Relaxed structures: AlB7N8

In AlB7N8, every Al atom was replaced by Ga or In. Each began in the structure of AlB7N8, and the atoms and the lattice relaxed within its symmetry.

AlB7N8 (Imm2), unstable to distortion according to a learned potential, relaxed in r2SCAN+D3(BJ) (VASP):
{"group": "Imm2", "cell": {"a": 2.569, "b": 26.623, "c": 4.516}, "sites": [["Al", "2a", 0, 0, 0.0279], ["B", "2b", 0, 0.5, 0.0205], ["B", "4d", 0, 0.1254, 0.9893], ["B", "4d", 0, 0.25, 0.9985], ["B", "4d", 0, 0.3748, 0.9905], ["N", "2a", 0, 0, 0.3892], ["N", "2b", 0, 0.5, 0.3145], ["N", "4d", 0, 0.1256, 0.6572], ["N", "4d", 0, 0.25, 0.3314], ["N", "4d", 0, 0.3749, 0.657]]}

AlB7N8 (Imm2), unstable to distortion according to a learned potential, relaxed in rev-vdW-DF2 (VASP):
{"group": "Imm2", "cell": {"a": 2.581, "b": 26.442, "c": 4.538}, "sites": [["Al", "2a", 0, 0, 0.0263], ["B", "2b", 0, 0.5, 0.0183], ["B", "4d", 0, 0.1257, 0.9894], ["B", "4d", 0, 0.25, 0.0003], ["B", "4d", 0, 0.3746, 0.9905], ["N", "2a", 0, 0, 0.388], ["N", "2b", 0, 0.5, 0.312], ["N", "4d", 0, 0.1258, 0.6573], ["N", "4d", 0, 0.25, 0.3331], ["N", "4d", 0, 0.3746, 0.6571]]}

GaB7N8 (Imm2), unstable to distortion according to a learned potential, relaxed in rev-vdW-DF2 (VASP):
{"group": "Imm2", "cell": {"a": 2.589, "b": 26.44, "c": 4.565}, "sites": [["B", "2b", 0, 0.5, 0.0099], ["B", "4d", 0, 0.1256, 0.9918], ["B", "4d", 0, 0.25, 0.0019], ["B", "4d", 0, 0.3746, 0.9928], ["Ga", "2a", 0, 0, 0.0233], ["N", "2a", 0, 0, 0.3877], ["N", "2b", 0, 0.5, 0.2985], ["N", "4d", 0, 0.1257, 0.6595], ["N", "4d", 0, 0.25, 0.3348], ["N", "4d", 0, 0.3747, 0.6594]]}

InB7N8 (Imm2), unstable to distortion according to a learned potential, relaxed in r2SCAN+D3(BJ) (VASP):
{"group": "Imm2", "cell": {"a": 2.612, "b": 26.617, "c": 4.718}, "sites": [["B", "2b", 0, 0.5, 0.9888], ["B", "4d", 0, 0.1257, 0.0119], ["B", "4d", 0, 0.25, 0.9969], ["B", "4d", 0, 0.3745, 0.0098], ["In", "2a", 0, 0, 0.9621], ["N", "2a", 0, 0, 0.5872], ["N", "2b", 0, 0.5, 0.7198], ["N", "4d", 0, 0.1259, 0.3446], ["N", "4d", 0, 0.25, 0.6629], ["N", "4d", 0, 0.3747, 0.345]]}

InB7N8 (Imm2), unstable to distortion according to a learned potential, relaxed in rev-vdW-DF2 (VASP):
{"group": "Imm2", "cell": {"a": 2.622, "b": 26.338, "c": 4.736}, "sites": [["B", "2b", 0, 0.5, 0.0128], ["B", "4d", 0, 0.1264, 0.9897], ["B", "4d", 0, 0.25, 0.9978], ["B", "4d", 0, 0.3738, 0.9917], ["In", "2a", 0, 0, 0.0403], ["N", "2a", 0, 0, 0.4154], ["N", "2b", 0, 0.5, 0.2822], ["N", "4d", 0, 0.1265, 0.657], ["N", "4d", 0, 0.25, 0.3318], ["N", "4d", 0, 0.3741, 0.6566]]}
